Zr3Ti3MgSe2 (P-62m)

This crystal was derived from Zr3Ti3CoSe2 (P-62m) by replacing Co by Mg.

The geometry is from r2SCAN (500 eV cutoff) under symmetry constraints. Single-point runs followed with the hybrid HSE06. Values from PBEsol and the machine-learned potential SevenNet-0 follow a separate relaxation.

Computing times, on virtual CPUs of a shared AMD EPYC server
Method | k-points | One run
r2SCAN | 6×6×10 | 81 s on 1 CPU
PBEsol | 6×6×10 | 46 s on 1 CPU
r2SCAN+rVV10 | 6×6×10 | 47 s on 1 CPU
HSE06 | 6×6×10 | 63 s on 8 CPUs
SevenNet-0 | n/a | under 1 s on 1 CPU
PBEsol+DMFT (w2dynamics) | 10×6×6 | not given
One run is the wall time to compute the 9-atom cell from scratch, at fixed geometry with those k-points, plus any analysis of its bands, orbitals and charges, which differs between methods. DMFT's k-points and times are for primitive cells, which can have fewer atoms, and one run covers its bands and all the iterations of its loop.

HSE06 tends to make a metal's bands too wide and its moments too large, so a GGA is often nearer to measurement. The density of states is a broadened average over interpolated bands, and can be 20% or more from the value at the Fermi level itself.

The crystal is hexagonal (P-62m). Its primitive cell in POSCAR format:
Zr3Ti3MgSe2
1.0
7.0707 0 0
-3.5353 6.1234 0
0 0 3.8308
Ti Mg Se Zr
3 1 2 3
Direct
0 0.2523 0.5
0.2523 0 0.5
0.7477 0.7477 0.5
0 0 0
0.6667 0.3333 0.5
0.3333 0.6667 0.5
0 0.5781 0
0.5781 0 0
0.4219 0.4219 0

Property | Method and value
Formation energy (eV/atom) | r2SCAN gives −0.587, PBEsol gives −0.563, SevenNet-0 gives −0.499
Volume per atom (Å³) | r2SCAN gives 18.43, PBEsol gives 17.89, SevenNet-0 gives 18.62
Bulk modulus (GPa) | PBEsol gives 123, SevenNet-0 gives 103
Density of states at E_F (states/eV per atom) | r2SCAN gives 0.40, HSE06 gives 0.27, PBEsol gives 0.52
Shear modulus (GPa) | PBEsol gives 57, SevenNet-0 gives 22
Debye temperature from elasticity (K) | PBEsol gives 387, SevenNet-0 gives 242
Highest phonon at Γ (cm⁻¹) | PBEsol gives 423, SevenNet-0 gives 319

It has no band gap in r2SCAN, and the states at the Fermi level are mainly Ti d and Zr d. It has none in HSE06 either. Dynamical mean-field theory (PBEsol+DMFT in w2dynamics; U = 3.7 eV and J = 0.57 eV on Ti d; a static U of 3 eV on Se p) describes the paramagnet at 600 K. Such results depend on U and J, and some true Mott insulators stay metals. The paramagnet is a Fermi liquid. It has a mass enhancement of 1.1 and no large unscreened d moment.

At 0 K, PBEsol finds no imaginary vibration in a supercell of 144 atoms, though SevenNet-0 finds it unstable, with imaginary vibration in a supercell of 72 atoms (down to 43i cm⁻¹).